Relaxed structures: Nb3Mo3CN5

In Nb3Mo3CN5, one C atom in 4 was replaced by B, Si or P. All runs used one cell of 48 atoms, in which the atoms and the lattice relaxed.

Nb3Mo3CN5 (P3m1), relaxed in r2SCAN:
{"group": "P3m1", "cell": {"a": 2.949, "c": 16.551}, "sites": [["C", "1a", 0, 0, 0.3291], ["Mo", "1b", "1/3", "2/3", 0.7509], ["Mo", "1c", "2/3", "1/3", 0.2508], ["Mo", "1c", "2/3", "1/3", 0.9165], ["N", "1a", 0, 0, 0.1663], ["N", "1a", 0, 0, 0.5024], ["N", "1a", 0, 0, 0.6715], ["N", "1a", 0, 0, 0.8338], ["N", "1a", 0, 0, 0.9965], ["Nb", "1b", "1/3", "2/3", 0.0825], ["Nb", "1b", "1/3", "2/3", 0.4151], ["Nb", "1c", "2/3", "1/3", 0.5845]]}

Nb3Mo3CN5 (P3m1), relaxed in PBEsol:
{"group": "P3m1", "cell": {"a": 2.939, "c": 16.325}, "sites": [["C", "1a", 0, 0, 0.6705], ["Mo", "1b", "1/3", "2/3", 0.0835], ["Mo", "1b", "1/3", "2/3", 0.7493], ["Mo", "1c", "2/3", "1/3", 0.2491], ["N", "1a", 0, 0, 0.0033], ["N", "1a", 0, 0, 0.1662], ["N", "1a", 0, 0, 0.3288], ["N", "1a", 0, 0, 0.4976], ["N", "1a", 0, 0, 0.8339], ["Nb", "1b", "1/3", "2/3", 0.4153], ["Nb", "1c", "2/3", "1/3", 0.5847], ["Nb", "1c", "2/3", "1/3", 0.9178]]}

Nb3Mo3CN5 (P3m1), relaxed in HSE06:
{"group": "P3m1", "cell": {"a": 2.926, "c": 16.445}, "sites": [["C", "1a", 0, 0, 0.3286], ["Mo", "1b", "1/3", "2/3", 0.2503], ["Mo", "1b", "1/3", "2/3", 0.9164], ["Mo", "1c", "2/3", "1/3", 0.751], ["N", "1a", 0, 0, 0.1662], ["N", "1a", 0, 0, 0.5028], ["N", "1a", 0, 0, 0.6722], ["N", "1a", 0, 0, 0.8339], ["N", "1a", 0, 0, 0.9961], ["Nb", "1b", "1/3", "2/3", 0.5848], ["Nb", "1c", "2/3", "1/3", 0.0822], ["Nb", "1c", "2/3", "1/3", 0.4154]]}

B substituting for C in Nb3Mo3CN5 (P3m1), 1 in 4, relaxed in r2SCAN:
{"group": "P3m1", "cell": {"a": 5.905, "c": 16.556}, "sites": [["B", "1a", 0, 0, 0.6715], ["C", "3d", 0.0001, 0.5, 0.6707], ["Mo", "1b", "1/3", "2/3", 0.249], ["Mo", "1c", "2/3", "1/3", 0.0837], ["Mo", "1c", "2/3", "1/3", 0.7489], ["Mo", "3d", 0.1667, 0.3334, 0.0837], ["Mo", "3d", 0.1681, 0.3362, 0.7494], ["Mo", "3d", 0.3333, 0.1667, 0.249], ["N", "1a", 0, 0, 0.0038], ["N", "1a", 0, 0, 0.1662], ["N", "1a", 0, 0, 0.3282], ["N", "1a", 0, 0, 0.4968], ["N", "1a", 0, 0, 0.8339], ["N", "3d", 0.0001, 0.5, 0.0038], ["N", "3d", 0.0014, 0.5007, 0.497], ["N", "3d", 0.5, 0, 0.1662], ["N", "3d", 0.5, 0.0001, 0.3283], ["N", "3d", 0.5012, 0.0024, 0.8343], ["Nb", "1b", "1/3", "2/3", 0.5851], ["Nb", "1b", "1/3", "2/3", 0.9177], ["Nb", "1c", "2/3", "1/3", 0.4154], ["Nb", "3d", 0.1667, 0.3335, 0.4152], ["Nb", "3d", 0.3334, 0.1667, 0.9177], ["Nb", "3d", 0.3351, 0.1675, 0.5846]]}

B substituting for C in Nb3Mo3CN5 (P3m1), 1 in 4, relaxed in PBEsol:
{"group": "P3m1", "cell": {"a": 5.885, "c": 16.338}, "sites": [["B", "1a", 0, 0, 0.6713], ["C", "3d", 0, 0.5, 0.6705], ["Mo", "1b", "1/3", "2/3", 0.2489], ["Mo", "1c", "2/3", "1/3", 0.0837], ["Mo", "1c", "2/3", "1/3", 0.7491], ["Mo", "3d", 0.1667, 0.3334, 0.0837], ["Mo", "3d", 0.1684, 0.3368, 0.75], ["Mo", "3d", 0.3333, 0.1667, 0.2489], ["N", "1a", 0, 0, 0.0036], ["N", "1a", 0, 0, 0.1662], ["N", "1a", 0, 0, 0.3285], ["N", "1a", 0, 0, 0.4969], ["N", "1a", 0, 0, 0.834], ["N", "3d", 0.0001, 0.5, 0.0036], ["N", "3d", 0.0015, 0.5008, 0.4969], ["N", "3d", 0.5, 0.0001, 0.1662], ["N", "3d", 0.5, 0.0001, 0.3285], ["N", "3d", 0.5012, 0.0025, 0.8346], ["Nb", "1b", "1/3", "2/3", 0.5849], ["Nb", "1b", "1/3", "2/3", 0.918], ["Nb", "1c", "2/3", "1/3", 0.4151], ["Nb", "3d", 0.1667, 0.3334, 0.4149], ["Nb", "3d", 0.3334, 0.1667, 0.9181], ["Nb", "3d", 0.3354, 0.1677, 0.584]]}

B substituting for C in Nb3Mo3CN5 (P3m1), 1 in 4, relaxed in HSE06:
{"group": "P3m1", "cell": {"a": 5.863, "c": 16.435}, "sites": [["B", "1a", 0, 0, 0.6718], ["C", "3d", 0.0002, 0.5001, 0.671], ["Mo", "1b", "1/3", "2/3", 0.2489], ["Mo", "1c", "2/3", "1/3", 0.0837], ["Mo", "1c", "2/3", "1/3", 0.7493], ["Mo", "3d", 0.1667, 0.3333, 0.0838], ["Mo", "3d", 0.1682, 0.3364, 0.7499], ["Mo", "3d", 0.3333, 0.1667, 0.2489], ["N", "1a", 0, 0, 0.0042], ["N", "1a", 0, 0, 0.1662], ["N", "1a", 0, 0, 0.3278], ["N", "1a", 0, 0, 0.4966], ["N", "1a", 0, 0, 0.8338], ["N", "3d", 0.0001, 0.5001, 0.0042], ["N", "3d", 0.0015, 0.5007, 0.4967], ["N", "3d", 0.5, 0, 0.1662], ["N", "3d", 0.5001, 0.0001, 0.3279], ["N", "3d", 0.5013, 0.0026, 0.8343], ["Nb", "1b", "1/3", "2/3", 0.5849], ["Nb", "1b", "1/3", "2/3", 0.9178], ["Nb", "1c", "2/3", "1/3", 0.4153], ["Nb", "3d", 0.1667, 0.3335, 0.415], ["Nb", "3d", 0.3334, 0.1667, 0.9179], ["Nb", "3d", 0.3353, 0.1677, 0.5843]]}

Si substituting for C in Nb3Mo3CN5 (P3m1), 1 in 4, relaxed in r2SCAN:
{"group": "P3m1", "cell": {"a": 5.936, "c": 16.679}, "sites": [["C", "3d", 0.0007, 0.5003, 0.6713], ["Mo", "1b", "1/3", "2/3", 0.2479], ["Mo", "1c", "2/3", "1/3", 0.0846], ["Mo", "1c", "2/3", "1/3", 0.7488], ["Mo", "3d", 0.1666, 0.3332, 0.0844], ["Mo", "3d", 0.1767, 0.3534, 0.7556], ["Mo", "3d", 0.3332, 0.1666, 0.2479], ["N", "1a", 0, 0, 0.0054], ["N", "1a", 0, 0, 0.1661], ["N", "1a", 0, 0, 0.3265], ["N", "1a", 0, 0, 0.4927], ["N", "1a", 0, 0, 0.8379], ["N", "3d", 0, 0.5, 0.0055], ["N", "3d", 0.0001, 0.5, 0.1661], ["N", "3d", 0.0052, 0.5026, 0.4938], ["N", "3d", 0.5001, 0.0002, 0.3265], ["N", "3d", 0.5036, 0.0073, 0.8378], ["Nb", "1b", "1/3", "2/3", 0.5852], ["Nb", "1b", "1/3", "2/3", 0.9202], ["Nb", "1c", "2/3", "1/3", 0.4127], ["Nb", "3d", 0.1665, 0.3331, 0.4124], ["Nb", "3d", 0.3333, 0.1667, 0.9201], ["Nb", "3d", 0.3475, 0.1738, 0.5785], ["Si", "1a", 0, 0, 0.6719]]}

Si substituting for C in Nb3Mo3CN5 (P3m1), 1 in 4, relaxed in PBEsol:
{"group": "P3m1", "cell": {"a": 5.918, "c": 16.445}, "sites": [["C", "3d", 0.0006, 0.5003, 0.6707], ["Mo", "1b", "1/3", "2/3", 0.2479], ["Mo", "1c", "2/3", "1/3", 0.0846], ["Mo", "1c", "2/3", "1/3", 0.7485], ["Mo", "3d", 0.1666, 0.3333, 0.0845], ["Mo", "3d", 0.1774, 0.3547, 0.7562], ["Mo", "3d", 0.3332, 0.1666, 0.2479], ["N", "1a", 0, 0, 0.0051], ["N", "1a", 0, 0, 0.1661], ["N", "1a", 0, 0, 0.3269], ["N", "1a", 0, 0, 0.4931], ["N", "1a", 0, 0, 0.8378], ["N", "3d", 0.0002, 0.5001, 0.1661], ["N", "3d", 0.0002, 0.5001, 0.0052], ["N", "3d", 0.0063, 0.5032, 0.4938], ["N", "3d", 0.5002, 0.0004, 0.3269], ["N", "3d", 0.5044, 0.0087, 0.8381], ["Nb", "1b", "1/3", "2/3", 0.585], ["Nb", "1b", "1/3", "2/3", 0.9202], ["Nb", "1c", "2/3", "1/3", 0.4127], ["Nb", "3d", 0.1665, 0.3331, 0.4122], ["Nb", "3d", 0.3332, 0.1666, 0.9205], ["Nb", "3d", 0.3482, 0.1741, 0.5779], ["Si", "1a", 0, 0, 0.672]]}

Si substituting for C in Nb3Mo3CN5 (P3m1), 1 in 4, relaxed in HSE06:
{"group": "P3m1", "cell": {"a": 5.888, "c": 16.595}, "sites": [["C", "3d", 0.001, 0.5005, 0.6723], ["Mo", "1b", "1/3", "2/3", 0.2475], ["Mo", "1c", "2/3", "1/3", 0.0846], ["Mo", "1c", "2/3", "1/3", 0.7501], ["Mo", "3d", 0.1666, 0.3332, 0.0846], ["Mo", "3d", 0.1757, 0.3514, 0.7567], ["Mo", "3d", 0.3333, 0.1666, 0.2476], ["N", "1a", 0, 0, 0.0062], ["N", "1a", 0, 0, 0.166], ["N", "1a", 0, 0, 0.3255], ["N", "1a", 0, 0, 0.4921], ["N", "1a", 0, 0, 0.8381], ["N", "3d", 0.0002, 0.5001, 0.0062], ["N", "3d", 0.0052, 0.5026, 0.4933], ["N", "3d", 0.5, 0.0001, 0.166], ["N", "3d", 0.5001, 0.0003, 0.3255], ["N", "3d", 0.5039, 0.0078, 0.8379], ["Nb", "1b", "1/3", "2/3", 0.5847], ["Nb", "1b", "1/3", "2/3", 0.9205], ["Nb", "1c", "2/3", "1/3", 0.4123], ["Nb", "3d", 0.1665, 0.3331, 0.4117], ["Nb", "3d", 0.3334, 0.1667, 0.9207], ["Nb", "3d", 0.3472, 0.1736, 0.5776], ["Si", "1a", 0, 0, 0.672]]}

P substituting for C in Nb3Mo3CN5 (P3m1), 1 in 4, relaxed in r2SCAN:
{"group": "P3m1", "cell": {"a": 5.93, "c": 16.684}, "sites": [["C", "3d", 0.0007, 0.5004, 0.6713], ["Mo", "1b", "1/3", "2/3", 0.2479], ["Mo", "1c", "2/3", "1/3", 0.0845], ["Mo", "1c", "2/3", "1/3", 0.7488], ["Mo", "3d", 0.1666, 0.3332, 0.0844], ["Mo", "3d", 0.1759, 0.3518, 0.7552], ["Mo", "3d", 0.3333, 0.1666, 0.248], ["N", "1a", 0, 0, 0.0053], ["N", "1a", 0, 0, 0.1661], ["N", "1a", 0, 0, 0.3265], ["N", "1a", 0, 0, 0.4932], ["N", "1a", 0, 0, 0.8378], ["N", "3d", 0, 0.5, 0.0054], ["N", "3d", 0.0001, 0.5, 0.1661], ["N", "3d", 0.0043, 0.5021, 0.4943], ["N", "3d", 0.5, 0, 0.3265], ["N", "3d", 0.5025, 0.0051, 0.8375], ["Nb", "1b", "1/3", "2/3", 0.5848], ["Nb", "1b", "1/3", "2/3", 0.9202], ["Nb", "1c", "2/3", "1/3", 0.4127], ["Nb", "3d", 0.1665, 0.333, 0.4125], ["Nb", "3d", 0.3334, 0.1667, 0.9201], ["Nb", "3d", 0.3464, 0.1732, 0.5789], ["P", "1a", 0, 0, 0.6714]]}

P substituting for C in Nb3Mo3CN5 (P3m1), 1 in 4, relaxed in PBEsol:
{"group": "P3m1", "cell": {"a": 5.912, "c": 16.447}, "sites": [["C", "3d", 0.0006, 0.5003, 0.6707], ["Mo", "1b", "1/3", "2/3", 0.248], ["Mo", "1c", "2/3", "1/3", 0.0846], ["Mo", "1c", "2/3", "1/3", 0.7486], ["Mo", "3d", 0.1666, 0.3333, 0.0844], ["Mo", "3d", 0.1762, 0.3523, 0.7556], ["Mo", "3d", 0.3333, 0.1666, 0.2481], ["N", "1a", 0, 0, 0.0049], ["N", "1a", 0, 0, 0.1661], ["N", "1a", 0, 0, 0.327], ["N", "1a", 0, 0, 0.4936], ["N", "1a", 0, 0, 0.8378], ["N", "3d", 0.0001, 0.5001, 0.005], ["N", "3d", 0.0001, 0.5001, 0.1662], ["N", "3d", 0.0052, 0.5026, 0.4942], ["N", "3d", 0.5001, 0.0002, 0.3271], ["N", "3d", 0.5032, 0.0063, 0.8377], ["Nb", "1b", "1/3", "2/3", 0.5845], ["Nb", "1b", "1/3", "2/3", 0.9202], ["Nb", "1c", "2/3", "1/3", 0.4127], ["Nb", "3d", 0.1665, 0.333, 0.4123], ["Nb", "3d", 0.3333, 0.1667, 0.9204], ["Nb", "3d", 0.3468, 0.1734, 0.5785], ["P", "1a", 0, 0, 0.6713]]}

P substituting for C in Nb3Mo3CN5 (P3m1), 1 in 4, relaxed in HSE06:
{"group": "P3m1", "cell": {"a": 5.885, "c": 16.579}, "sites": [["C", "3d", 0.0008, 0.5004, 0.6716], ["Mo", "1b", "1/3", "2/3", 0.2477], ["Mo", "1c", "2/3", "1/3", 0.0846], ["Mo", "1c", "2/3", "1/3", 0.7496], ["Mo", "3d", 0.1665, 0.333, 0.0845], ["Mo", "3d", 0.1758, 0.3515, 0.7558], ["Mo", "3d", 0.3333, 0.1667, 0.2478], ["N", "1a", 0, 0, 0.0058], ["N", "1a", 0, 0, 0.1661], ["N", "1a", 0, 0, 0.3259], ["N", "1a", 0, 0, 0.493], ["N", "1a", 0, 0, 0.8378], ["N", "3d", 0.0001, 0.5001, 0.166], ["N", "3d", 0.0002, 0.5001, 0.0058], ["N", "3d", 0.0043, 0.5021, 0.494], ["N", "3d", 0.5, 0.0001, 0.3259], ["N", "3d", 0.5029, 0.0058, 0.8376], ["Nb", "1b", "1/3", "2/3", 0.5845], ["Nb", "1b", "1/3", "2/3", 0.9204], ["Nb", "1c", "2/3", "1/3", 0.4125], ["Nb", "3d", 0.1665, 0.333, 0.4122], ["Nb", "3d", 0.3334, 0.1667, 0.9205], ["Nb", "3d", 0.346, 0.173, 0.5785], ["P", "1a", 0, 0, 0.6716]]}
